Crystal record: CuAlSi2O6 (R32)

This crystal was derived from CuInGe2O6 (R3; itself made from ZnSnO3 by substitution) by replacing Ge by Si, then replacing In by Al.

Our DFT code relaxed the cell in r2SCAN, with our DFT code's soft PAW datasets, plane waves to 500 eV, Gaussian smearing of 0.1 eV. A copy was also relaxed with the hybrid HSE06 (our DFT code) and PBEsol (our DFT code).

Computing times, on virtual CPUs of a shared Intel Xeon server
Method | k-points | One run
r2SCAN (our DFT code) | 7×7×7 | 2 min on 1 CPU
PBEsol (our DFT code) | 7×7×7 | 74 s on 1 CPU
OFR2 (VASP) | 7×7×7 | not given
r2SCAN (our DFT code, second run) | 7×7×7 | 1.8 min on 1 CPU
HSEsol (VASP) | 4×4×4 | not given
HSE06 (our DFT code) | 7×7×7 | 3.5 min on 4 CPUs
RPA@r2SCAN (VASP) | n/a | not given
One run is the wall time to compute the 10-atom cell from scratch, at fixed geometry with those k-points, plus any analysis of its bands, orbitals and charges, which differs between methods. The RPA's time for a cell covers about twenty starts of its program, on the primitive cell and several k-meshes, which count as one run.

A machine-learned potential finds that this structure, once disturbed, distorts and gains at least 97 meV per atom.

The crystal is trigonal, R32 (No. 155, hexagonal axes), with a = 4.807 Å, c = 12.365 Å. Its sites are O 9e (0, 0.4098, 1/2), 9d (0, 0.6264, 0); Cu 3b (0, 0, 1/2); Si 6c (0, 0, 0.2457); Al 3a (0, 0, 0). Al has 3 O at 1.80 Å; Si has 6 O at 1.75 to 1.86 Å; Cu has 3 O at 1.97 Å.

Property | r2SCAN | HSE06 | PBEsol
Band gap (eV) | 1.42 | 3.07 | 0.89
Formation energy (eV/atom) | −2.259 | −2.166 | −2.161
Volume per atom (Å³) | 8.25 | 8.20 | 8.27
Harmonic-mean electron mass (m_e) | 0.367 | 0.365 | 0.354
Highest TO phonon at Γ (cm⁻¹) | 875 | 894 | 841

In r2SCAN the gap is indirect; the valence edge is mainly Cu d; the conduction edge is mainly O s and Si s.

At 0 K, r2SCAN finds it unstable, with imaginary vibration at the zone centre (down to 323i cm⁻¹). The RPA's numerical error is about 5 meV per atom in a crystal with a clear gap and 15 in one without, or at times three times that, so it doesn't resolve smaller differences. In RPA@r2SCAN (VASP), at the r2SCAN geometry, this crystal's formation energy from the elements is −2.358 eV/atom.